Computed properties of Ti2NbVPt12 (I4/mmm)

This crystal was derived from TiVPt6 (P4/mmm) by replacing 50% of the V by Nb in an ordered pattern.

Structure relaxed by r2SCAN in the program VASP. Relaxed separately: PBEsol (Quantum ESPRESSO) and the machine-learned potential MACE-MPA-0.

Computing times, on virtual CPUs of a shared Intel Xeon server
Method | k-points | One run
r2SCAN (VASP) | 6×6×6 | not given
PBEsol (Quantum ESPRESSO) | 6×6×6 | 6.9 min on 16 CPUs
mBEEF (VASP) | 6×6×6 | not given
MACE-MPA-0 | n/a | under 1 s on 1 CPU
PBEsol+DMFT (w2dynamics) | 6×6×6 | not given
One run is the wall time to compute the 16-atom cell from scratch, at fixed geometry with those k-points, plus any analysis of its bands, orbitals and charges, which differs between methods. DMFT's k-points and times are for primitive cells, which can have fewer atoms, and one run covers its bands and all the iterations of its loop.

r2SCAN tends to overstate a metal's moments. The density of states is a broadened average over interpolated bands, and can be 20% or more from the value at the Fermi level itself. The spins were started parallel, and another order may lie lower.

data_Ti2NbVPt12
_symmetry_space_group_name_H-M 'I4/mmm'
_symmetry_Int_Tables_number 139
_cell_length_a 5.561
_cell_length_b 5.561
_cell_length_c 15.767
_cell_angle_alpha 90
_cell_angle_beta 90
_cell_angle_gamma 90
loop_
_atom_site_label
_atom_site_fract_x
_atom_site_fract_y
_atom_site_fract_z
Ti1 0 0 0.2471
Nb1 0 0 0
V1 0 0 0.5
Pt1 0 0.5 0.25
Pt2 0 0.5 0
Pt3 0.2494 0.2494 0.1259

Property | r2SCAN | PBEsol | MACE-MPA-0
Formation energy (eV/atom) | −0.758 | −0.697 | −0.676
Spin moment per atom (μB) | 0.14 | 0.14 | n/a
Volume per atom (Å³) | 15.24 | 14.87 | 15.46
Bulk modulus (GPa) | n/a | n/a | 250
Density of states within 0.4 eV of E_F (states/eV per atom) | 0.58 | 0.77 | n/a

It has no band gap in r2SCAN. Dynamical mean-field theory (PBEsol+DMFT in w2dynamics; U = 3 eV and J = 0.48 eV on Nb d; U = 3.7 eV and J = 0.57 eV on Ti d; U = 4.9 eV and J = 0.64 eV on V d) describes the paramagnet at 600 K. Such results depend on U and J. The paramagnet is a metal whose carriers scatter strongly off the large moments of V, so no mass enhancement is given. It has unscreened d moments of up to 2.3 μB.

At 0 K, MACE-MPA-0 finds no imaginary vibration in a supercell of 64 atoms. Its r2SCAN energy of mixing from TiVPt6 and TiNbPt6 in the P4/mmm structure is −23 meV/atom.